Relaxed structures: GaB4N3P2

In GaB4N3P2, every P atom was replaced by As or Sb. Each began in the structure of GaB4N3P2, and the atoms and the lattice relaxed within its symmetry.

GaB4N3As2 (R3m), held on the lattice of GaB4N3P2, relaxed in PBEsol (VASP):
{"group": "R3m", "cell": {"a": 2.961, "c": 36.728}, "sites": [["As", "3a", 0, 0, 0.7462], ["As", "3a", 0, 0, 0.948], ["B", "3a", 0, 0, 0.0022], ["B", "3a", 0, 0, 0.2031], ["B", "3a", 0, 0, 0.3894], ["B", "3a", 0, 0, 0.591], ["Ga", "3a", 0, 0, 0.8093], ["N", "3a", 0, 0, 0.1629], ["N", "3a", 0, 0, 0.3479], ["N", "3a", 0, 0, 0.5498]]}
